Relaxed structures: MgZn5S3Se3

In MgZn5S3Se3, one Zn atom in 15 (site 1 of 5) was replaced by Al, Cu or In. All runs used one cell of 36 atoms, in which the atoms and the lattice relaxed.

Al substituting for Zn (site 1 of 5) in MgZn5S3Se3 (P3m1), 1 in 15, relaxed in PBEsol (VASP):
{"group": "P31m", "cell": {"a": 6.841, "c": 19.284}, "sites": [["Al", "1a", 0, 0, 0.157], ["Mg", "3c", 0, 0.6681, 0.3406], ["S", "1a", 0, 0, 0.0391], ["S", "1a", 0, 0, 0.708], ["S", "2b", "1/3", "2/3", 0.0366], ["S", "2b", "1/3", "2/3", 0.7084], ["S", "3c", 0, 0.3345, 0.3804], ["Se", "3c", 0, 0.3325, 0.8734], ["Se", "3c", 0, 0.6668, 0.5457], ["Se", "3c", 0, 0.6707, 0.2034], ["Zn", "1a", 0, 0, 0.8281], ["Zn", "2b", "1/3", "2/3", 0.1553], ["Zn", "2b", "1/3", "2/3", 0.8288], ["Zn", "3c", 0, 0.3336, 0.5024], ["Zn", "3c", 0, 0.3381, 0.0001], ["Zn", "3c", 0, 0.6664, 0.6739]]}

Cu substituting for Zn (site 1 of 5) in MgZn5S3Se3 (P3m1), 1 in 15, relaxed in PBEsol (VASP):
{"group": "P31m", "cell": {"a": 6.76, "c": 19.307}, "sites": [["Cu", "1a", 0, 0, 0.1559], ["Mg", "3c", 0, 0.3333, 0.3367], ["S", "1a", 0, 0, 0.039], ["S", "1a", 0, 0, 0.7092], ["S", "2b", "1/3", "2/3", 0.0379], ["S", "2b", "1/3", "2/3", 0.7091], ["S", "3c", 0, 0.6666, 0.3807], ["Se", "3c", 0, 0.3254, 0.2029], ["Se", "3c", 0, 0.3333, 0.5461], ["Se", "3c", 0, 0.6664, 0.8745], ["Zn", "1a", 0, 0, 0.8295], ["Zn", "2b", "1/3", "2/3", 0.1576], ["Zn", "2b", "1/3", "2/3", 0.8293], ["Zn", "3c", 0, 0.3332, 0.6728], ["Zn", "3c", 0, 0.6666, 0.5006], ["Zn", "3c", 0, 0.6702, 0.0018]]}

In substituting for Zn (site 1 of 5) in MgZn5S3Se3 (P3m1), 1 in 15, spin-polarized, relaxed in PBEsol (VASP):
{"group": "P31m", "cell": {"a": 6.834, "c": 19.482}, "sites": [["In", "1a", 0, 0, 0.8426], ["Mg", "3c", 0, 0.6621, 0.6574], ["S", "1a", 0, 0, 0.2909], ["S", "1a", 0, 0, 0.9768], ["S", "2b", "1/3", "2/3", 0.2928], ["S", "2b", "1/3", "2/3", 0.9635], ["S", "3c", 0, 0.3296, 0.616], ["Se", "3c", 0, 0.3365, 0.1293], ["Se", "3c", 0, 0.6364, 0.7903], ["Se", "3c", 0, 0.6661, 0.4529], ["Zn", "1a", 0, 0, 0.171], ["Zn", "2b", "1/3", "2/3", 0.174], ["Zn", "2b", "1/3", "2/3", 0.8442], ["Zn", "3c", 0, 0.3321, 0.4966], ["Zn", "3c", 0, 0.3388, 0.0036], ["Zn", "3c", 0, 0.6676, 0.3271]]}
